Relaxed structures: Sc3InN

In Sc3InN, every In atom was replaced by Al, La or Au. Each began in the structure of Sc3InN, and the atoms and the lattice relaxed within its symmetry.

Sc3InN (Pm-3m), relaxed in LDA (Quantum ESPRESSO):
{"group": "Pm-3m", "cell": {"a": 4.368}, "sites": [["In", "1a", 0, 0, 0], ["N", "1b", 0.5, 0.5, 0.5], ["Sc", "3c", 0, 0.5, 0.5]]}

Sc3AlN (Pm-3m), relaxed in LDA (Quantum ESPRESSO):
{"group": "Pm-3m", "cell": {"a": 4.328}, "sites": [["Al", "1a", 0, 0, 0], ["N", "1b", 0.5, 0.5, 0.5], ["Sc", "3c", 0, 0.5, 0.5]]}

Sc3AlN (Pm-3m), held on the lattice of Sc3InN, relaxed in LDA (Quantum ESPRESSO):
{"group": "Pm-3m", "cell": {"a": 4.368}, "sites": [["Al", "1a", 0, 0, 0], ["N", "1b", 0.5, 0.5, 0.5], ["Sc", "3c", 0, 0.5, 0.5]]}
